Relaxed structures: WS2

In WS2, every S atom was replaced by Se or Te. Each began in the structure of WS2, and the atoms and the lattice relaxed within its symmetry.

WS2 (R3m), relaxed in r2SCAN+rVV10 (our DFT code):
{"group": "R3m", "cell": {"a": 3.172, "c": 18.715}, "sites": [["S", "3a", 0, 0, 0.5825], ["S", "3a", 0, 0, 0.7494], ["W", "3a", 0, 0, 0.9993]]}

WS2 (R3m), relaxed in LDA (GPAW):
{"group": "R3m", "cell": {"a": 3.127, "c": 18.121}, "sites": [["S", "3a", 0, 0, 0.58], ["S", "3a", 0, 0, 0.752], ["W", "3a", 0, 0, 0.9993]]}

WSe2 (R3m), relaxed in LDA (GPAW):
{"group": "R3m", "cell": {"a": 3.251, "c": 19.177}, "sites": [["Se", "3a", 0, 0, 0.5792], ["Se", "3a", 0, 0, 0.7527], ["W", "3a", 0, 0, 0.9994]]}

WTe2 (R3m), relaxed in r2SCAN+rVV10 (our DFT code):
{"group": "R3m", "cell": {"a": 3.543, "c": 21.451}, "sites": [["Te", "3a", 0, 0, 0.5822], ["Te", "3a", 0, 0, 0.7498], ["W", "3a", 0, 0, 0.9994]]}

WTe2 (R3m), relaxed in LDA (GPAW):
{"group": "R3m", "cell": {"a": 3.47, "c": 20.804}, "sites": [["Te", "3a", 0, 0, 0.2477], ["Te", "3a", 0, 0, 0.4204], ["W", "3a", 0, 0, 0.0006]]}

WSe2 (R3m), held on the lattice of WS2, relaxed in r2SCAN+rVV10 (our DFT code):
{"group": "R3m", "cell": {"a": 3.172, "c": 18.715}, "sites": [["Se", "3a", 0, 0, 0.5753], ["Se", "3a", 0, 0, 0.7566], ["W", "3a", 0, 0, 0.9994]]}

WSe2 (R3m), held on the lattice of WS2, relaxed in LDA (GPAW):
{"group": "R3m", "cell": {"a": 3.127, "c": 18.122}, "sites": [["Se", "3a", 0, 0, 0.5725], ["Se", "3a", 0, 0, 0.7594], ["W", "3a", 0, 0, 0.9994]]}
